Relaxed structures from a DFT study of Ba on Si's site in Si3N4 (P31c)

They can include metastable forms and reference structures, such as a clean host or a free molecule. Learned potentials proposed many of the starting structures, and made any amorphous part.

A periodic cell (BaN48Si35, charge -1, atomic moments summing to 0.7 μB), relaxed in r2SCAN:
84
Lattice="3.8763 -6.7139 5.6197 -7.7525 0 5.6197 -3.8763 -6.7139 -5.6197" pbc="T T T"
N -3.899 -6.73 -3.973
N -2.636 -8.768 -2.579
N -6.361 -6.686 -2.597
N -2.652 -4.587 -2.622
N -1.596 -11.103 -1.309
N -5.124 -9.229 -1.309
N -8.831 -6.424 -1.282
N -1.039 -6.384 -1.314
N -5.584 -4.422 -1.272
N -1.222 -2.604 -1.304
Si -5.522 -6.149 -1.157
Si -2.57 -5.596 -1.162
Si -3.554 -8.439 -1.097
N -3.891 -6.706 -1.11
Si -1.482 -9.97 0.024
Si -6.22 -9.596 -0.033
Si -8.011 -7.277 -0.019
Si -0.267 -7.177 0.037
Si -5.317 -3.276 0.026
Si -2.333 -2.881 0.02
N -2.773 -9.005 0.195
N -6.38 -6.752 0.196
N -2.705 -4.548 0.191
N -1.246 -10.917 1.532
N -5.666 -9.043 1.518
N -8.809 -7.006 1.502
N -0.914 -6.706 1.47
N -1.719 -2.279 1.517
Si 0.274 -11.762 1.61
Si -10.328 -7.836 1.636
Si -5.531 -7.319 1.612
N -3.977 -6.65 1.632
Si -3.57 -5.008 1.627
N -5.036 -4.024 1.552
Si -1.659 -0.553 1.633
N -3.998 -11.263 2.468
N -7.743 -4.49 2.47
N 0.034 -4.286 2.566
Si -0.2 -5.94 2.718
Si -4.147 -12.918 2.822
Si -2.477 -10.605 2.801
Si -5.268 -10.134 2.795
Ba -0.261 -8.793 2.788
Si -7.985 -6.182 2.788
Si -6.184 -3.812 2.805
Si 1.629 -3.723 2.846
Si -9.065 -3.464 2.776
Si -1.383 -3.358 2.827
N -6.554 -11.304 3.017
N -6.36 -6.716 2.999
N 1.445 -6.602 2.974
N -2.624 -4.565 3
N -6.596 -2.133 3.028
N -2.755 -8.999 3.095
N -5.128 -9.319 4.331
N -3.87 -6.719 4.348
N -0.98 -6.369 4.309
N -5.59 -4.406 4.326
Si -6.471 -12.287 4.435
Si -3.596 -8.461 4.384
Si -5.501 -6.149 4.388
Si 2.252 -6.094 4.422
Si -2.551 -5.6 4.388
Si -7.477 -1.696 4.451
N -3.929 -2.243 5.271
N -0.049 -8.922 5.389
N -7.821 -8.923 5.462
Si -6.235 -9.58 5.609
Si -0.238 -7.194 5.648
Si -5.266 -3.277 5.604
N -6.571 -11.286 5.832
N -2.707 -8.826 5.848
N -6.286 -6.764 5.755
N 1.415 -6.712 5.811
N -2.689 -4.585 5.787
N -6.553 -2.125 5.83
N -5.539 -9.008 7.142
N -5.042 -4.064 7.14
Si -5.487 -7.233 7.196
N -1.062 -7.041 7.16
N -3.869 -6.687 7.225
Si -3.568 -4.985 7.231
Si -2.597 -7.844 7.251
N -3.892 -6.717 10.073

A periodic cell (BaN48Si35, charge +1, atomic moments summing to 0.7 μB), relaxed in r2SCAN:
84
Lattice="3.8763 -6.7139 5.6197 -7.7525 0 5.6197 -3.8763 -6.7139 -5.6197" pbc="T T T"
N -3.892 -6.736 -3.96
N -2.631 -8.764 -2.578
N -6.342 -6.7 -2.568
N -2.654 -4.588 -2.598
N -1.624 -11.097 -1.304
N -5.068 -9.238 -1.295
N -8.802 -6.42 -1.258
N -1.072 -6.381 -1.29
N -5.574 -4.427 -1.282
N -1.229 -2.615 -1.29
Si -3.555 -8.4 -1.143
Si -5.512 -6.151 -1.124
Si -2.58 -5.577 -1.12
N -3.876 -6.712 -1.023
Si -1.394 -10.021 0.025
Si -6.202 -9.584 -0.033
Si -7.976 -7.259 0.011
Si -0.251 -7.166 0.025
Si -5.304 -3.271 0.002
Si -2.332 -2.894 0.043
N -2.818 -9.116 0.194
N -6.315 -6.744 0.272
N -2.734 -4.571 0.257
N -1.214 -10.931 1.525
N -5.623 -9.052 1.524
N -8.831 -7 1.496
N -0.93 -6.748 1.467
N -5.072 -4.05 1.527
N -1.695 -2.264 1.515
Si 0.303 -11.78 1.623
Si -10.332 -7.842 1.614
Si -1.654 -0.543 1.637
Si -5.56 -7.338 1.739
Si -3.591 -4.964 1.728
N -4.036 -6.576 2.297
N -3.984 -11.295 2.453
N -7.764 -4.5 2.467
N 0.049 -4.297 2.537
Si -0.188 -5.954 2.697
Si -4.136 -12.947 2.836
Si -2.456 -10.652 2.779
Si -5.256 -10.178 2.781
Ba -0.227 -8.807 2.838
Si -8.057 -6.18 2.796
Si -6.22 -3.8 2.782
Si 1.637 -3.722 2.825
Si -9.067 -3.461 2.789
Si -1.335 -3.331 2.81
N -6.551 -11.326 3.012
N -2.736 -9.029 3.003
N 1.454 -6.603 2.963
N -2.597 -4.48 3.023
N -6.628 -2.126 2.99
N -6.486 -6.779 3.058
N -3.913 -6.683 3.86
N -5.117 -9.33 4.309
Si -3.578 -8.528 4.297
N -0.981 -6.375 4.295
N -5.597 -4.385 4.301
Si -6.455 -12.302 4.439
Si -5.599 -6.106 4.352
Si 2.247 -6.106 4.423
Si -2.493 -5.54 4.353
Si -7.484 -1.699 4.441
N -3.9 -2.226 5.276
N -0.039 -8.925 5.394
N -7.816 -8.915 5.462
Si -6.215 -9.584 5.608
Si -0.232 -7.197 5.65
Si -5.251 -3.26 5.59
N -6.575 -11.281 5.828
N -2.696 -8.782 5.775
N -6.264 -6.757 5.752
N 1.413 -6.7 5.818
N -2.695 -4.59 5.77
N -6.547 -2.126 5.812
N -5.541 -9.008 7.14
N -3.864 -6.681 7.113
N -5.031 -4.053 7.129
Si -2.593 -7.837 7.217
Si -5.476 -7.239 7.191
N -1.054 -7.053 7.162
Si -3.567 -4.982 7.22
N -3.893 -6.715 10.051

A periodic cell (BaN48Si35, charge +1, atomic moments summing to 2.1 μB), relaxed in r2SCAN:
84
Lattice="3.8763 -6.7139 5.6197 -7.7525 0 5.6197 -3.8763 -6.7139 -5.6197" pbc="T T T"
N -3.893 -6.736 -3.958
N -2.641 -8.777 -2.567
N -6.35 -6.634 -2.602
N -2.635 -4.588 -2.624
N -1.653 -11.099 -1.298
N -5.083 -9.266 -1.288
N -8.829 -6.41 -1.282
N -1.043 -6.394 -1.311
N -5.572 -4.381 -1.293
N -1.225 -2.603 -1.301
Si -2.553 -5.579 -1.156
Si -3.581 -8.405 -1.149
N -3.883 -6.698 -1.079
Si -5.525 -6.126 -1.147
Si -1.4 -10.014 0.014
Si -6.226 -9.601 -0.026
Si -8.009 -7.268 -0.021
Si -0.248 -7.164 0.032
Si -5.291 -3.269 0.041
Si -2.32 -2.881 0.038
N -2.804 -9.055 0.228
N -6.374 -6.736 0.2
N -2.698 -4.552 0.205
N -1.223 -10.915 1.526
N -5.657 -9.039 1.517
N -8.811 -7.009 1.502
N -0.94 -6.787 1.48
N -5.037 -4.049 1.545
N -1.714 -2.271 1.535
Si 0.306 -11.781 1.614
Si -10.323 -7.841 1.631
Si -5.546 -7.312 1.621
Si -3.566 -5.016 1.639
Si -1.656 -0.547 1.635
N -3.96 -6.682 1.69
N -4.004 -11.233 2.449
N -7.735 -4.499 2.465
N 0.022 -4.314 2.527
Si -0.226 -5.971 2.721
Si -4.156 -12.904 2.821
Si -2.453 -10.67 2.767
Si -5.315 -10.147 2.787
Si -7.989 -6.185 2.785
Si -6.182 -3.814 2.803
Si 1.609 -3.74 2.82
Si -9.037 -3.463 2.777
Si -1.38 -3.376 2.817
Ba -0.155 -8.824 2.86
N -6.577 -11.303 3.024
N -6.368 -6.726 3.008
N 1.435 -6.605 2.967
N -2.623 -4.57 3.008
N -6.605 -2.135 3.013
N -2.679 -8.986 3.116
N -5.123 -9.317 4.315
N -3.88 -6.719 4.336
N -0.99 -6.383 4.309
N -5.584 -4.4 4.322
Si -6.475 -12.295 4.435
Si -3.634 -8.435 4.423
Si -5.515 -6.133 4.385
Si 2.234 -6.11 4.423
Si -2.55 -5.599 4.397
Si -7.478 -1.694 4.447
N -3.918 -2.234 5.261
N -0.038 -8.919 5.414
N -7.827 -8.916 5.453
Si -6.228 -9.579 5.608
Si -5.259 -3.271 5.594
Si -0.237 -7.19 5.653
N -6.584 -11.276 5.823
N -2.691 -8.819 5.82
N -6.287 -6.756 5.761
N 1.411 -6.703 5.822
N -2.686 -4.586 5.792
N -6.546 -2.12 5.825
N -5.533 -9.009 7.132
N -5.046 -4.062 7.134
Si -2.591 -7.836 7.25
Si -5.482 -7.23 7.198
N -1.064 -7.026 7.16
N -3.867 -6.688 7.211
Si -3.578 -4.986 7.225
N -3.903 -6.712 10.071

A periodic cell (BaN48Si35, charge +3, atomic moments summing to 0.7 μB), relaxed in r2SCAN:
84
Lattice="3.8763 -6.7139 5.6197 -7.7525 0 5.6197 -3.8763 -6.7139 -5.6197" pbc="T T T"
N -3.85 -6.766 -3.964
N -6.295 -6.463 -2.674
N -2.606 -8.8 -2.565
N -2.657 -4.581 -2.614
N -1.63 -11.145 -1.345
N -5.057 -9.261 -1.286
N -8.806 -6.434 -1.288
N -1.041 -6.406 -1.323
N -5.544 -4.423 -1.328
N -1.188 -2.621 -1.296
Si -2.54 -5.589 -1.164
Si -3.534 -8.434 -1.142
N -3.847 -6.727 -1.055
Si -5.454 -6.162 -1.07
Si -1.394 -10.068 -0.046
Si -6.199 -9.601 -0.026
Si -7.998 -7.284 -0.016
Si -0.27 -7.175 0.025
Si -5.258 -3.309 -0.003
Si -2.306 -2.892 0.01
N -6.346 -6.755 0.225
N -2.683 -4.569 0.203
N -2.743 -9.048 0.257
N -1.173 -11.026 1.438
N -5.634 -9.05 1.526
N -8.784 -7.021 1.502
N -0.972 -6.76 1.463
N -5.048 -4.156 1.493
N -1.742 -2.285 1.547
Si 0.394 -11.823 1.585
Si -10.286 -7.872 1.629
Si -3.514 -5.023 1.641
Si -1.598 -0.585 1.577
Si -5.6 -7.356 1.669
N -3.93 -6.799 1.896
N -7.759 -4.494 2.443
N -3.941 -11.19 2.451
N 0.029 -4.322 2.513
Si -2.294 -11.373 2.667
Si -0.215 -5.975 2.715
Si -4.248 -12.89 2.795
Si -5.289 -10.161 2.773
Ba -0.591 -8.847 2.8
Si -7.992 -6.174 2.784
Si -6.198 -3.835 2.767
Si 1.622 -3.76 2.793
Si -9.074 -3.457 2.788
Si -1.364 -3.385 2.823
N -3.265 -7.394 2.862
N -6.591 -2.151 2.944
N -6.515 -11.351 3.001
N -6.356 -6.699 3.039
N 1.394 -6.676 2.987
N -2.621 -4.582 3.026
N -5.113 -9.323 4.297
N -0.971 -6.377 4.312
N -5.608 -4.362 4.308
Si -6.465 -12.324 4.427
Si 2.247 -6.15 4.397
Si -2.505 -5.574 4.44
Si -7.445 -1.716 4.416
Si -3.768 -8.307 4.464
Si -5.593 -6.061 4.455
N -3.925 -6.606 4.576
N -3.883 -2.237 5.252
N -0.024 -8.944 5.351
N -7.836 -8.94 5.454
Si -6.233 -9.598 5.619
Si -0.206 -7.216 5.619
Si -5.237 -3.26 5.585
N -2.651 -8.808 5.674
N -6.524 -11.298 5.802
N -6.325 -6.76 5.794
N 1.435 -6.725 5.811
N -2.636 -4.572 5.822
N -6.515 -2.115 5.806
N -1.058 -7.039 7.121
N -5.026 -4.074 7.115
N -5.601 -9.018 7.15
Si -2.599 -7.844 7.192
Si -5.517 -7.259 7.226
N -3.885 -6.709 7.215
Si -3.57 -5.004 7.219
N -3.887 -6.736 10.052

A periodic cell (BaN96Si71, charge -2), relaxed in r2SCAN:
168
Lattice="0 13.4278 0 11.6288 6.7139 0 -3.8763 6.7139 -11.2395" pbc="T T T"
Si -0.234 19.617 -11.235
Si 2.501 23.571 -11.218
Si 5.465 23.949 -11.233
N 5.317 13.326 -11.08
Ba 4.316 15.854 -11.058
N -2.678 8.844 -10.996
N 1.267 11.346 -11.009
N -2.471 13.526 -10.967
N 1.233 15.586 -11.027
N -2.636 17.995 -11.005
N 5.01 18.231 -11.039
N 1.429 20.098 -11.016
N 5.082 22.277 -10.998
N 2.71 9.345 -9.688
N -1.7 11.128 -9.73
N 2.874 13.151 -9.703
N -1.139 16.067 -9.703
N 2.181 17.806 -9.686
N -1.026 19.827 -9.7
N 6.735 19.84 -9.698
N 6.062 24.539 -9.702
Si 1.319 12.328 -9.585
Si -1.648 12.857 -9.616
Si 6.132 12.857 -9.601
N 0.006 13.445 -9.584
N 7.755 13.414 -9.607
Si 0.32 15.141 -9.589
Si 7.968 15.171 -9.612
Si -2.569 19.026 -9.604
Si 5.207 19.02 -9.618
Si 2.264 19.567 -9.581
Si 4.184 21.849 -9.574
N 6.489 15.883 -9.508
N 3.865 20.176 -9.518
N -0.003 8.959 -8.75
N 7.753 22.384 -8.736
Si -1.38 9.99 -8.475
N 3.862 15.667 -8.512
Si -0.234 7.275 -8.428
Si 1.558 9.611 -8.424
Si -2.307 16.321 -8.439
Si 7.536 20.684 -8.449
Si 6.404 23.418 -8.425
Si 3.654 13.947 -8.346
Si 5.512 16.335 -8.283
Si 2.496 16.722 -8.342
N -2.63 8.821 -8.228
N 1.216 11.305 -8.205
N 5.282 13.402 -8.182
N -2.45 13.453 -8.206
N 1.231 15.543 -8.185
N -2.669 18.008 -8.217
N 5.074 18.023 -8.174
N 1.409 20.162 -8.204
N 5.116 22.28 -8.192
N -1.036 7.031 -6.894
N 2.171 9.031 -6.892
N -1.169 10.8 -6.919
N 6.592 10.813 -6.893
N 2.807 13.685 -6.859
N -1.686 15.747 -6.913
N 2.689 17.576 -6.85
N 6.726 20.456 -6.9
Si 2.236 7.294 -6.779
Si 0.298 11.721 -6.788
Si 8.063 11.737 -6.8
N -0.015 13.424 -6.773
N 7.742 13.432 -6.794
Si -1.642 14.012 -6.792
Si 6.114 14.001 -6.765
Si 1.296 14.545 -6.759
Si 9.054 14.563 -6.81
Si 4.189 18.463 -6.764
Si 5.197 21.271 -6.784
N 6.025 15.728 -6.744
N 3.871 20.162 -6.747
N 3.871 11.177 -5.92
N -0.003 17.922 -5.949
N 7.741 17.9 -5.901
Si -0.229 6.178 -5.616
Si 2.514 10.151 -5.616
Si 5.451 10.538 -5.616
Si 3.641 12.855 -5.588
Si -1.353 16.887 -5.649
Si 9.322 17.232 -5.641
Si 1.553 17.265 -5.584
Si 7.517 19.594 -5.624
Si 6.391 16.875 -5.54
N 1.415 6.703 -5.389
N 5.097 8.851 -5.393
N 1.237 11.312 -5.4
N 8.998 11.329 -5.426
N 5.284 13.379 -5.389
N 1.203 15.569 -5.389
N 8.941 15.555 -5.406
N 5.108 18.037 -5.37
N 9.161 20.119 -5.411
N -1.162 2.643 -4.147
N -1.034 6.407 -4.085
N 2.722 9.327 -4.093
N 6.065 11.111 -4.085
N 2.831 13.113 -4.068
N 2.165 17.837 -4.059
N 9.988 17.791 -4.133
N 6.698 19.857 -4.099
Si 2.232 6.144 -3.956
N 3.865 6.722 -3.955
Si 4.196 8.417 -3.975
Si 1.296 12.302 -3.967
Si 9.061 12.298 -3.985
Si 6.114 12.848 -3.964
N -0.026 13.423 -3.974
N 7.742 13.43 -3.991
Si 0.285 15.136 -3.959
Si 8.066 15.13 -3.965
N 6.604 16.067 -4.019
Si 5.179 19.032 -3.958
Si 9.983 19.517 -4.009
N 0.009 8.936 -3.139
N 7.768 8.935 -3.066
N 3.872 15.675 -3.149
Si 7.545 7.228 -2.817
Si -0.232 7.251 -2.787
Si 1.577 9.579 -2.817
Si 9.399 9.592 -2.794
Si 6.422 9.993 -2.81
Si 3.629 13.997 -2.801
Si 5.426 16.334 -2.784
Si 2.515 16.698 -2.785
Si 10.295 16.689 -2.829
N 1.426 6.761 -2.581
N 5.127 8.83 -2.587
N 1.216 11.263 -2.6
N 8.923 11.286 -2.621
N 5.274 13.456 -2.591
N 1.264 15.511 -2.605
N 9.002 15.566 -2.597
N 5.088 18.024 -2.572
N 9.11 19.954 -2.616
N 10.071 8.817 -1.498
N 2.755 4.036 -1.254
N 6.721 7.002 -1.265
Si 10.057 7.19 -1.295
N 2.21 9.035 -1.285
N 6.57 10.869 -1.293
N 2.843 13.76 -1.262
N 10.591 13.78 -1.269
N 10.483 17.488 -1.28
Si 5.169 7.825 -1.175
Si 0.337 11.677 -1.165
Si 8.097 11.845 -1.185
N 0.045 13.348 -1.18
N 7.717 13.526 -1.24
Si 6.094 14.027 -1.17
Si 9.075 14.579 -1.164
N 5.991 15.754 -1.243
Si 4.167 4.997 -1.148
N 3.863 6.709 -1.149
Si 2.222 7.296 -1.132
Si 1.277 14.57 -1.138
N 0.083 4.578 -0.525
N 3.845 11.211 -0.321
N 7.749 17.849 -0.318
Si 1.45 3.844 -0.041
Si 7.532 6.079 -0.012
Si 2.519 10.149 0.001
Si 5.405 10.598 -0.013
Si 11.397 12.804 -0.026

A periodic cell (BaN96Si71), relaxed in r2SCAN:
168
Lattice="0 13.4278 0 11.6288 6.7139 0 -3.8763 6.7139 -11.2395" pbc="T T T"
Si -2.201 10.562 -11.211
Si 2.509 23.57 -11.228
N -2.408 13.095 -11.105
N 5.313 13.362 -11.085
Ba 4.338 15.886 -11.059
N 5.324 18.403 -11.143
N -2.754 8.946 -11.048
N 1.278 11.346 -11.019
N 1.242 15.587 -11.03
N -2.639 17.995 -11.012
N 1.398 20.088 -11.021
N 5.071 22.28 -11.017
N 2.707 9.338 -9.699
N -1.578 11.066 -9.667
N 2.875 13.15 -9.711
N -1.162 16.024 -9.724
N 2.227 17.801 -9.712
N -1.041 19.83 -9.71
N 6.653 19.88 -9.658
N 6.06 24.547 -9.712
Si 1.33 12.318 -9.589
Si -1.608 12.781 -9.575
Si 6.132 12.864 -9.613
N 0.007 13.437 -9.601
N 7.753 13.444 -9.625
Si 0.32 15.132 -9.599
Si 7.963 15.2 -9.606
Si -2.582 19.031 -9.611
Si 2.223 19.561 -9.587
N 3.825 20.165 -9.559
Si 4.177 21.852 -9.589
N 6.507 15.975 -9.532
Si 5.149 19.06 -9.522
N 7.745 22.384 -8.762
N 0.021 8.925 -8.73
N 3.864 15.654 -8.532
Si -2.316 16.321 -8.454
Si 7.532 20.698 -8.451
Si -0.237 7.248 -8.426
Si 1.573 9.605 -8.42
Si -1.335 9.937 -8.41
Si 3.654 13.934 -8.352
Si 6.393 23.418 -8.436
Si 5.506 16.317 -8.282
Si 2.498 16.709 -8.349
N -2.621 8.805 -8.234
N 1.222 11.297 -8.208
N -2.455 13.445 -8.242
N 5.291 13.414 -8.195
N 1.228 15.541 -8.198
N -2.679 18.006 -8.231
N 5.023 17.999 -8.187
N 1.4 20.129 -8.199
N 5.11 22.266 -8.207
N -1.046 7.009 -6.901
N 2.184 9.021 -6.893
N -1.154 10.785 -6.896
N 6.584 10.803 -6.902
N 2.808 13.677 -6.867
N -1.695 15.738 -6.934
N 2.68 17.561 -6.86
N 6.728 20.456 -6.907
Si 2.235 7.288 -6.788
Si 0.31 11.714 -6.783
Si 8.054 11.725 -6.81
N -0.016 13.415 -6.788
N 7.736 13.419 -6.794
Si -1.64 14.005 -6.808
Si 6.111 13.991 -6.765
Si 1.297 14.535 -6.773
Si 9.049 14.543 -6.812
N 6.03 15.721 -6.757
Si 4.163 18.454 -6.753
N 3.87 20.153 -6.768
Si 5.195 21.269 -6.786
N -0.009 17.908 -5.956
N 3.868 11.169 -5.909
N 7.743 17.898 -5.911
Si -1.36 16.873 -5.667
Si -0.23 6.163 -5.631
Si 2.515 10.138 -5.607
Si 5.449 10.534 -5.617
Si 3.634 12.848 -5.589
Si 6.394 16.873 -5.555
Si 9.32 17.228 -5.635
Si 1.545 17.251 -5.596
Si 7.522 19.593 -5.632
N 1.412 6.692 -5.406
N 5.091 8.847 -5.394
N 1.24 11.302 -5.396
N 8.988 11.311 -5.437
N 5.278 13.376 -5.392
N 8.941 15.548 -5.417
N 1.206 15.558 -5.403
N 5.112 18.037 -5.386
N 9.167 20.113 -5.428
N -1.164 16.05 -4.166
N -1.041 6.401 -4.106
N 2.709 9.311 -4.078
N 6.074 11.112 -4.085
N 2.825 13.109 -4.068
N 2.178 17.829 -4.078
N 9.981 17.797 -4.132
N 6.705 19.861 -4.107
Si 2.235 6.134 -3.989
N 3.866 6.72 -3.965
Si 4.193 8.418 -3.974
Si 1.299 12.286 -3.964
Si 9.058 12.298 -4.019
Si 6.107 12.849 -3.969
N -0.017 13.416 -3.976
N 7.74 13.426 -3.985
Si 0.292 15.126 -3.981
Si 8.055 15.13 -3.989
N 6.594 16.054 -4.043
Si 5.188 19.035 -3.976
Si 9.99 19.523 -4.019
N 3.881 15.665 -3.166
N -0.019 8.922 -3.113
N 7.769 8.939 -3.071
Si -0.254 7.237 -2.804
Si 7.548 7.23 -2.826
Si 1.556 9.554 -2.803
Si 9.397 9.573 -2.826
Si 6.43 9.997 -2.817
Si 3.622 13.993 -2.81
Si 5.434 16.326 -2.802
Si 2.536 16.689 -2.818
Si 10.28 16.703 -2.828
N 1.398 6.722 -2.616
N 5.128 8.852 -2.586
N 1.217 11.246 -2.591
N 8.957 11.286 -2.636
N 5.26 13.442 -2.592
N 1.256 15.54 -2.621
N 8.964 15.602 -2.614
N 5.113 18.02 -2.595
N 9.127 19.993 -2.627
N 10.089 8.865 -1.491
N 2.81 4.026 -1.275
N 6.735 7.022 -1.268
Si 10.063 7.218 -1.301
N 2.156 8.964 -1.25
N 6.621 10.875 -1.269
Si 8.11 11.872 -1.252
N 10.476 13.727 -1.329
N 2.829 13.784 -1.262
N 5.991 15.751 -1.253
N 10.476 17.504 -1.284
Si 4.222 5.009 -1.174
N 3.888 6.711 -1.184
Si 2.227 7.215 -1.197
Si 5.182 7.837 -1.185
Si 0.333 11.687 -1.169
N 0.048 13.369 -1.181
N 7.683 13.522 -1.224
Si 6.055 14.025 -1.171
Si 1.266 14.597 -1.164
Si 9.002 14.625 -1.207
N 0.613 5.189 -0.254
N 3.835 11.195 -0.333
N 7.752 17.857 -0.327
Si 10.722 12.596 -0.052
Si 7.535 6.087 -0.019
Si 2.501 10.127 -0.006
Si 5.401 10.597 -0.017
Si 3.614 12.893 -0.006
Si 9.34 17.245 -0.001

A periodic cell (BaN96Si71, charge -1, atomic moments summing to 0.7 μB), relaxed in r2SCAN:
168
Lattice="0 13.4278 0 11.6288 6.7139 0 -3.8763 6.7139 -11.2395" pbc="T T T"
Si -0.238 19.618 -11.238
Si 2.504 23.574 -11.221
Si 5.462 23.957 -11.236
N 5.315 13.347 -11.081
Ba 4.335 15.874 -11.055
N 5.184 18.287 -11.1
N -2.695 8.852 -11.007
N 1.262 11.346 -11.013
N -2.502 13.423 -11.018
N 1.237 15.592 -11.026
N -2.636 18 -11.009
N 1.423 20.099 -11.018
N 5.084 22.282 -11.004
N 2.711 9.345 -9.692
N -1.696 11.118 -9.715
N 2.867 13.156 -9.706
N -1.149 16.055 -9.715
N 2.21 17.81 -9.698
N -1.03 19.836 -9.704
N 6.733 19.853 -9.67
N 6.058 24.547 -9.706
Si 1.317 12.329 -9.588
Si -1.654 12.85 -9.615
Si 6.13 12.862 -9.605
N -0.006 13.443 -9.599
N 7.753 13.425 -9.61
Si 0.318 15.142 -9.594
Si 7.969 15.172 -9.598
Si -2.571 19.031 -9.608
Si 5.207 19.027 -9.615
Si 2.259 19.571 -9.585
Si 4.184 21.85 -9.582
N 6.511 15.93 -9.521
N 3.867 20.168 -9.544
N 0 8.961 -8.75
N 7.752 22.392 -8.74
N 3.868 15.669 -8.523
Si -0.234 7.275 -8.43
Si 1.562 9.615 -8.426
Si -1.37 9.982 -8.449
Si 3.656 13.949 -8.353
Si -2.306 16.329 -8.444
Si 7.539 20.704 -8.424
Si 6.399 23.425 -8.429
Si 5.516 16.335 -8.287
Si 2.501 16.722 -8.347
N -2.627 8.821 -8.227
N 1.211 11.307 -8.21
N 5.288 13.414 -8.187
N -2.449 13.461 -8.215
N 1.233 15.545 -8.194
N -2.667 18.014 -8.223
N 5.067 18.023 -8.191
N 1.41 20.163 -8.209
N 5.117 22.276 -8.2
N -1.035 7.033 -6.897
N 2.174 9.036 -6.895
N -1.167 10.807 -6.913
N 6.589 10.817 -6.898
N 2.811 13.69 -6.866
N -1.685 15.751 -6.921
N 2.691 17.577 -6.856
N 6.726 20.463 -6.891
Si 2.238 7.3 -6.786
Si 0.302 11.726 -6.787
Si 8.061 11.738 -6.806
N -0.011 13.428 -6.779
N 7.744 13.433 -6.794
Si -1.635 14.018 -6.795
Si 6.116 14.003 -6.764
Si 1.301 14.549 -6.765
Si 9.056 14.562 -6.806
N 6.028 15.732 -6.751
Si 4.187 18.467 -6.771
N 3.872 20.164 -6.758
Si 5.194 21.277 -6.783
N 0 17.925 -5.952
N 3.871 11.183 -5.919
N 7.741 17.907 -5.904
Si -1.351 16.89 -5.656
Si -0.228 6.179 -5.622
Si 2.516 10.155 -5.616
Si 5.451 10.546 -5.616
Si 3.64 12.861 -5.591
Si 9.319 17.238 -5.638
Si 1.554 17.266 -5.59
Si 7.52 19.599 -5.619
Si 6.392 16.881 -5.546
N 1.416 6.706 -5.397
N 5.096 8.858 -5.395
N 1.239 11.317 -5.4
N 8.998 11.33 -5.433
N 5.284 13.386 -5.39
N 1.21 15.571 -5.394
N 8.943 15.56 -5.407
N 5.109 18.045 -5.378
N 9.165 20.124 -5.417
N -1.159 2.641 -4.154
N -1.037 6.417 -4.095
N 2.72 9.331 -4.091
N 6.069 11.118 -4.084
N 2.831 13.12 -4.07
N 2.171 17.843 -4.065
N 9.98 17.804 -4.132
N 6.7 19.859 -4.095
Si 2.235 6.151 -3.969
N 3.866 6.731 -3.958
Si 4.197 8.427 -3.975
Si 1.298 12.306 -3.969
Si 9.062 12.304 -4
Si 6.115 12.855 -3.966
N -0.021 13.431 -3.976
N 7.744 13.434 -3.992
Si 0.29 15.141 -3.968
Si 8.062 15.135 -3.973
N 6.6 16.072 -4.025
Si 5.179 19.039 -3.965
Si 9.986 19.53 -4.01
N 0.002 8.946 -3.141
N 7.77 8.942 -3.06
N 3.871 15.681 -3.141
Si 7.544 7.236 -2.815
Si -0.237 7.265 -2.807
Si 1.572 9.586 -2.82
Si 9.401 9.591 -2.807
Si 6.429 10.005 -2.807
Si 3.63 13.999 -2.804
Si 5.428 16.337 -2.787
Si 2.515 16.702 -2.799
Si 10.288 16.702 -2.831
N 1.412 6.752 -2.593
N 5.129 8.846 -2.586
N 1.216 11.269 -2.599
N 8.939 11.29 -2.633
N 5.272 13.459 -2.592
N 1.259 15.526 -2.606
N 8.994 15.577 -2.602
N 5.081 18.028 -2.578
N 9.116 19.979 -2.617
N 10.089 8.848 -1.494
N 2.745 4.06 -1.258
N 6.718 7.011 -1.264
Si 10.058 7.211 -1.296
N 2.189 9.025 -1.28
N 6.6 10.879 -1.281
N 2.84 13.768 -1.264
N 10.576 13.789 -1.285
N 10.479 17.495 -1.282
Si 4.179 5.014 -1.154
N 3.857 6.719 -1.153
Si 2.213 7.287 -1.155
Si 5.168 7.839 -1.177
Si 0.333 11.683 -1.167
Si 8.132 11.858 -1.201
N 0.042 13.357 -1.181
N 7.715 13.525 -1.233
Si 6.088 14.027 -1.171
Si 1.275 14.566 -1.154
Si 9.055 14.597 -1.176
N 5.995 15.756 -1.247
N 0.158 4.616 -0.55
N 3.848 11.211 -0.323
N 7.747 17.859 -0.32
Si 1.548 3.802 -0.003
Si 7.533 6.091 -0.012
Si 2.516 10.15 -0.005
Si 5.413 10.603 -0.017
Si 11.296 12.852 -0.004
